Orthorhombic Ir3Ni5 from first principles

The starting structure is a calculated one from the Alexandria database (agm003261662).

Method
VASP relaxed the cell in r2SCAN, with PBE PAW potentials (Ni, Ir), a 450 eV cutoff, Gaussian smearing of 0.1 eV. A copy was also relaxed with the machine-learned potential MACE-MPA-0.

Computing times, on virtual CPUs of a shared Intel Xeon server
Method | k-points | One run
r2SCAN (VASP) | 8×8×11 | not given
r2SCAN (GPAW) | 8×8×11 | 10 min on 8 CPUs
TM (VASP) | 8×8×11 | not given
MACE-MPA-0 | n/a | under 1 s on 1 CPU
PBEsol+DMFT (w2dynamics) | 12×8×8 | not given
One run is the wall time to compute the 8-atom cell from scratch, at fixed geometry with those k-points, plus any analysis of its bands, orbitals and charges, which differs between methods. DMFT's k-points and times are for primitive cells, which can have fewer atoms, and one run covers its bands and all the iterations of its loop.

The properties listed below are for a state with no moment on Ni. The density of states is a broadened average over interpolated bands, and can be 20% or more from the value at the Fermi level itself.

Structure
data_Ir3Ni5
_symmetry_space_group_name_H-M 'Cmmm'
_symmetry_Int_Tables_number 65
_cell_length_a 7.109
_cell_length_b 7.359
_cell_length_c 3.667
_cell_angle_alpha 90
_cell_angle_beta 90
_cell_angle_gamma 90
loop_
_atom_site_label
_atom_site_fract_x
_atom_site_fract_y
_atom_site_fract_z
Ni1 0 0 0
Ni2 0.25 0.25 0
Ni3 0.2461 0 0.5
Ir1 0 0.5 0
Ir2 0 0.2466 0.5

Properties
Method | Formation energy (eV/atom) | Volume per atom (Å³) | Bulk modulus (GPa) | Density of states at E_F (states/eV per atom)
r2SCAN | 0.053 | 11.99 | n/a | 1.32
MACE-MPA-0 | 0.043 | 12.41 | 265 | n/a

It has no band gap in r2SCAN, and the states at the Fermi level are mainly Ni d and Ir d. Dynamical mean-field theory (PBEsol+DMFT in w2dynamics; U = 8.5 eV and J = 0.93 eV on Ni d) describes the paramagnet at 600 K. Such results depend on U and J. The paramagnet is a Fermi liquid. It has a mass enhancement of 1.4 and no large unscreened d moment.

Stability
At 0 K, MACE-MPA-0 finds no imaginary vibration in a supercell of 64 atoms. In r2SCAN it is unstable against its elements.